Relaxed structures: Ti6IrBi

Hydrostatic pressure was applied to Ti6IrBi. The atoms and the lattice relaxed at each pressure.

Ti6IrBi (Pm-3), relaxed in PBEsol (our DFT code):
{"group": "Pm-3", "cell": {"a": 5.088}, "sites": [["Bi", "1b", 0.5, 0.5, 0.5], ["Ir", "1a", 0, 0, 0], ["Ti", "6f", 0, 0.5, 0.2344]]}

Ti6IrBi (Pm-3), relaxed in vdW-DF-cx (VASP):
{"group": "Pm-3", "cell": {"a": 5.094}, "sites": [["Bi", "1b", 0.5, 0.5, 0.5], ["Ir", "1a", 0, 0, 0], ["Ti", "6f", 0, 0.5, 0.2345]]}

Ti6IrBi (Pm-3), relaxed in r2SCAN+SOC (our DFT code):
{"group": "Pm-3", "cell": {"a": 5.132}, "sites": [["Bi", "1b", 0.5, 0.5, 0.5], ["Ir", "1a", 0, 0, 0], ["Ti", "6f", 0, 0.5, 0.2344]]}

Ti6IrBi (Pm-3), relaxed in HISS (our DFT code):
{"group": "Pm-3", "cell": {"a": 5.11}, "sites": [["Bi", "1b", 0.5, 0.5, 0.5], ["Ir", "1a", 0, 0, 0], ["Ti", "6f", 0, 0.5, 0.2354]]}

Ti6IrBi (Pm-3), relaxed in HSE06 (our DFT code):
{"group": "Pm-3", "cell": {"a": 5.123}, "sites": [["Bi", "1b", 0.5, 0.5, 0.5], ["Ir", "1a", 0, 0, 0], ["Ti", "6f", 0, 0.5, 0.2344]]}

Ti6IrBi (Pm-3), relaxed in vdW-DF-C09 (SIESTA):
{"group": "Pm-3", "cell": {"a": 5.098}, "sites": [["Bi", "1b", 0.5, 0.5, 0.5], ["Ir", "1a", 0, 0, 0], ["Ti", "6f", 0, 0.5, 0.2344]]}

Ti6IrBi (Pm-3), at 1.5 GPa, relaxed in r2SCAN (our DFT code):
{"group": "Pm-3", "cell": {"a": 5.117}, "sites": [["Bi", "1b", 0.5, 0.5, 0.5], ["Ir", "1a", 0, 0, 0], ["Ti", "6f", 0, 0.5, 0.2343]]}

Ti6IrBi (Pm-3), at 1.5 GPa, relaxed in PBEsol (our DFT code):
{"group": "Pm-3", "cell": {"a": 5.071}, "sites": [["Bi", "1b", 0.5, 0.5, 0.5], ["Ir", "1a", 0, 0, 0], ["Ti", "6f", 0, 0.5, 0.2344]]}

Ti6IrBi (Pm-3), at 1.5 GPa, relaxed in vdW-DF-cx (VASP):
{"group": "Pm-3", "cell": {"a": 5.077}, "sites": [["Bi", "1b", 0.5, 0.5, 0.5], ["Ir", "1a", 0, 0, 0], ["Ti", "6f", 0, 0.5, 0.2346]]}

Ti6IrBi (Pm-3), at 1.5 GPa, relaxed in r2SCAN+SOC (our DFT code):
{"group": "Pm-3", "cell": {"a": 5.115}, "sites": [["Bi", "1b", 0.5, 0.5, 0.5], ["Ir", "1a", 0, 0, 0], ["Ti", "6f", 0, 0.5, 0.2344]]}

Ti6IrBi (Pm-3), at 1.5 GPa, relaxed in HISS (our DFT code):
{"group": "Pm-3", "cell": {"a": 5.094}, "sites": [["Bi", "1b", 0.5, 0.5, 0.5], ["Ir", "1a", 0, 0, 0], ["Ti", "6f", 0, 0.5, 0.2353]]}

Ti6IrBi (Pm-3), at 1.5 GPa, relaxed in HSE06 (our DFT code):
{"group": "Pm-3", "cell": {"a": 5.106}, "sites": [["Bi", "1b", 0.5, 0.5, 0.5], ["Ir", "1a", 0, 0, 0], ["Ti", "6f", 0, 0.5, 0.2343]]}

Ti6IrBi (Pm-3), at 1.5 GPa, relaxed in vdW-DF-C09 (SIESTA):
{"group": "Pm-3", "cell": {"a": 5.081}, "sites": [["Bi", "1b", 0.5, 0.5, 0.5], ["Ir", "1a", 0, 0, 0], ["Ti", "6f", 0, 0.5, 0.2344]]}

Ti6IrBi (Pm-3), at 3 GPa, relaxed in r2SCAN (our DFT code):
{"group": "Pm-3", "cell": {"a": 5.1}, "sites": [["Bi", "1b", 0.5, 0.5, 0.5], ["Ir", "1a", 0, 0, 0], ["Ti", "6f", 0, 0.5, 0.2343]]}

Ti6IrBi (Pm-3), at 3 GPa, relaxed in PBEsol (our DFT code):
{"group": "Pm-3", "cell": {"a": 5.055}, "sites": [["Bi", "1b", 0.5, 0.5, 0.5], ["Ir", "1a", 0, 0, 0], ["Ti", "6f", 0, 0.5, 0.2344]]}

Ti6IrBi (Pm-3), at 3 GPa, relaxed in vdW-DF-cx (VASP):
{"group": "Pm-3", "cell": {"a": 5.061}, "sites": [["Bi", "1b", 0.5, 0.5, 0.5], ["Ir", "1a", 0, 0, 0], ["Ti", "6f", 0, 0.5, 0.2346]]}

Ti6IrBi (Pm-3), at 3 GPa, relaxed in r2SCAN+SOC (our DFT code):
{"group": "Pm-3", "cell": {"a": 5.098}, "sites": [["Bi", "1b", 0.5, 0.5, 0.5], ["Ir", "1a", 0, 0, 0], ["Ti", "6f", 0, 0.5, 0.2344]]}

Ti6IrBi (Pm-3), at 3 GPa, relaxed in HISS (our DFT code):
{"group": "Pm-3", "cell": {"a": 5.079}, "sites": [["Bi", "1b", 0.5, 0.5, 0.5], ["Ir", "1a", 0, 0, 0], ["Ti", "6f", 0, 0.5, 0.2352]]}

Ti6IrBi (Pm-3), at 3 GPa, relaxed in HSE06 (our DFT code):
{"group": "Pm-3", "cell": {"a": 5.09}, "sites": [["Bi", "1b", 0.5, 0.5, 0.5], ["Ir", "1a", 0, 0, 0], ["Ti", "6f", 0, 0.5, 0.2343]]}

Ti6IrBi (Pm-3), at 3 GPa, relaxed in vdW-DF-C09 (SIESTA):
{"group": "Pm-3", "cell": {"a": 5.065}, "sites": [["Bi", "1b", 0.5, 0.5, 0.5], ["Ir", "1a", 0, 0, 0], ["Ti", "6f", 0, 0.5, 0.2343]]}

Ti6IrBi (Pm-3), at 6 GPa, relaxed in r2SCAN (our DFT code):
{"group": "Pm-3", "cell": {"a": 5.069}, "sites": [["Bi", "1b", 0.5, 0.5, 0.5], ["Ir", "1a", 0, 0, 0], ["Ti", "6f", 0, 0.5, 0.2342]]}

Ti6IrBi (Pm-3), at 6 GPa, relaxed in PBEsol (our DFT code):
{"group": "Pm-3", "cell": {"a": 5.024}, "sites": [["Bi", "1b", 0.5, 0.5, 0.5], ["Ir", "1a", 0, 0, 0], ["Ti", "6f", 0, 0.5, 0.2344]]}

Ti6IrBi (Pm-3), at 6 GPa, relaxed in vdW-DF-cx (VASP):
{"group": "Pm-3", "cell": {"a": 5.03}, "sites": [["Bi", "1b", 0.5, 0.5, 0.5], ["Ir", "1a", 0, 0, 0], ["Ti", "6f", 0, 0.5, 0.2347]]}

Ti6IrBi (Pm-3), at 6 GPa, relaxed in r2SCAN+SOC (our DFT code):
{"group": "Pm-3", "cell": {"a": 5.066}, "sites": [["Bi", "1b", 0.5, 0.5, 0.5], ["Ir", "1a", 0, 0, 0], ["Ti", "6f", 0, 0.5, 0.2344]]}

Ti6IrBi (Pm-3), at 6 GPa, relaxed in HISS (our DFT code):
{"group": "Pm-3", "cell": {"a": 5.051}, "sites": [["Bi", "1b", 0.5, 0.5, 0.5], ["Ir", "1a", 0, 0, 0], ["Ti", "6f", 0, 0.5, 0.2351]]}

Ti6IrBi (Pm-3), at 6 GPa, relaxed in HSE06 (our DFT code):
{"group": "Pm-3", "cell": {"a": 5.059}, "sites": [["Bi", "1b", 0.5, 0.5, 0.5], ["Ir", "1a", 0, 0, 0], ["Ti", "6f", 0, 0.5, 0.2342]]}

Ti6IrBi (Pm-3), at 6 GPa, relaxed in vdW-DF-C09 (SIESTA):
{"group": "Pm-3", "cell": {"a": 5.034}, "sites": [["Bi", "1b", 0.5, 0.5, 0.5], ["Ir", "1a", 0, 0, 0], ["Ti", "6f", 0, 0.5, 0.2343]]}
